Relaxed structures: HfPt2NiSi4

In HfPt2NiSi4, every Pt atom was replaced by Co, Ru, Pd or Ir. Each began in the structure of HfPt2NiSi4, and the atoms and the lattice relaxed within its symmetry.

HfPt2NiSi4 (Pm), relaxed in PBEsol (VASP):
{"group": "Pm", "cell": {"a": 5.601, "b": 3.614, "c": 5.977, "beta": 91.95}, "sites": [["Hf", "1a", 0.011, 0, 0.1931], ["Ni", "1b", 0.4881, 0.5, 0.691], ["Pt", "1a", 0.4975, 0, 0.2993], ["Pt", "1b", 0.9928, 0.5, 0.8181], ["Si", "1a", 0.2061, 0, 0.6166], ["Si", "1a", 0.6516, 0, 0.887], ["Si", "1b", 0.3605, 0.5, 0.0543], ["Si", "1b", 0.7925, 0.5, 0.4406]]}

HfCo2NiSi4 (Pm), unstable to distortion according to a learned potential, relaxed in r2SCAN (VASP):
{"group": "Pm", "cell": {"a": 4.699, "b": 3.725, "c": 5.907, "beta": 96.69}, "sites": [["Co", "1a", 0.2578, 0, 0.5332], ["Co", "1b", 0.7825, 0.5, 0.009], ["Hf", "1a", 0.2732, 0, 0.0261], ["Ni", "1b", 0.5848, 0.5, 0.3823], ["Si", "1a", 0.7894, 0, 0.7255], ["Si", "1a", 0.7939, 0, 0.2621], ["Si", "1b", 0.1061, 0.5, 0.332], ["Si", "1b", 0.4123, 0.5, 0.7297]]}

HfCo2NiSi4 (Pm), unstable to distortion according to a learned potential, relaxed in PBEsol (VASP):
{"group": "Pm", "cell": {"a": 4.666, "b": 3.731, "c": 5.895, "beta": 96.17}, "sites": [["Co", "1a", 0.2668, 0, 0.5347], ["Co", "1b", 0.7838, 0.5, 0.007], ["Hf", "1a", 0.2704, 0, 0.0279], ["Ni", "1b", 0.5862, 0.5, 0.3829], ["Si", "1a", 0.789, 0, 0.2562], ["Si", "1a", 0.794, 0, 0.7223], ["Si", "1b", 0.1033, 0.5, 0.3359], ["Si", "1b", 0.4065, 0.5, 0.7331]]}

HfPd2NiSi4 (Pm), relaxed in PBEsol (VASP):
{"group": "Pm", "cell": {"a": 5.814, "b": 3.02, "c": 6.659, "beta": 91.38}, "sites": [["Hf", "1a", 0.0011, 0, 0.1945], ["Ni", "1b", 0.487, 0.5, 0.6924], ["Pd", "1a", 0.4963, 0, 0.3182], ["Pd", "1b", 0.0025, 0.5, 0.811], ["Si", "1a", 0.1842, 0, 0.5667], ["Si", "1a", 0.6722, 0, 0.9058], ["Si", "1b", 0.3494, 0.5, 0.0367], ["Si", "1b", 0.8074, 0.5, 0.4746]]}

HfIr2NiSi4 (Pm), unstable to distortion according to a learned potential, relaxed in r2SCAN (VASP):
{"group": "Pm", "cell": {"a": 5.502, "b": 3.66, "c": 5.961, "beta": 90.71}, "sites": [["Hf", "1a", 0.0107, 0, 0.1898], ["Ir", "1a", 0.496, 0, 0.2876], ["Ir", "1b", 0.994, 0.5, 0.8088], ["Ni", "1b", 0.4872, 0.5, 0.7002], ["Si", "1a", 0.221, 0, 0.6242], ["Si", "1a", 0.654, 0, 0.8893], ["Si", "1b", 0.3566, 0.5, 0.0654], ["Si", "1b", 0.7804, 0.5, 0.4347]]}

HfIr2NiSi4 (Pm), unstable to distortion according to a learned potential, relaxed in PBEsol (VASP):
{"group": "Pm", "cell": {"a": 5.52, "b": 3.662, "c": 5.841, "beta": 91.08}, "sites": [["Hf", "1a", 0.0148, 0, 0.1844], ["Ir", "1a", 0.4974, 0, 0.2974], ["Ir", "1b", 0.9924, 0.5, 0.8157], ["Ni", "1b", 0.485, 0.5, 0.691], ["Si", "1a", 0.2111, 0, 0.6265], ["Si", "1a", 0.6506, 0, 0.8861], ["Si", "1b", 0.3629, 0.5, 0.0675], ["Si", "1b", 0.7857, 0.5, 0.4315]]}

HfCo2NiSi4 (Pm), held on the lattice of HfPt2NiSi4, relaxed in r2SCAN (VASP):
{"group": "Pm", "cell": {"a": 5.612, "b": 3.643, "c": 6.02, "beta": 91.89}, "sites": [["Co", "1a", 0.5001, 0, 0.2756], ["Co", "1b", 0.0131, 0.5, 0.7762], ["Hf", "1a", 0.0179, 0, 0.2159], ["Ni", "1b", 0.4914, 0.5, 0.7106], ["Si", "1a", 0.2354, 0, 0.6342], ["Si", "1a", 0.657, 0, 0.904], ["Si", "1b", 0.3472, 0.5, 0.0662], ["Si", "1b", 0.7379, 0.5, 0.4174]]}

HfCo2NiSi4 (Pm), held on the lattice of HfPt2NiSi4, relaxed in PBEsol (VASP):
{"group": "Pm", "cell": {"a": 5.601, "b": 3.614, "c": 5.977, "beta": 91.95}, "sites": [["Co", "1a", 0.4965, 0, 0.2871], ["Co", "1b", 0.0098, 0.5, 0.806], ["Hf", "1a", 0.0229, 0, 0.194], ["Ni", "1b", 0.4832, 0.5, 0.6964], ["Si", "1a", 0.2119, 0, 0.6339], ["Si", "1a", 0.6569, 0, 0.8947], ["Si", "1b", 0.3626, 0.5, 0.0672], ["Si", "1b", 0.7562, 0.5, 0.4208]]}
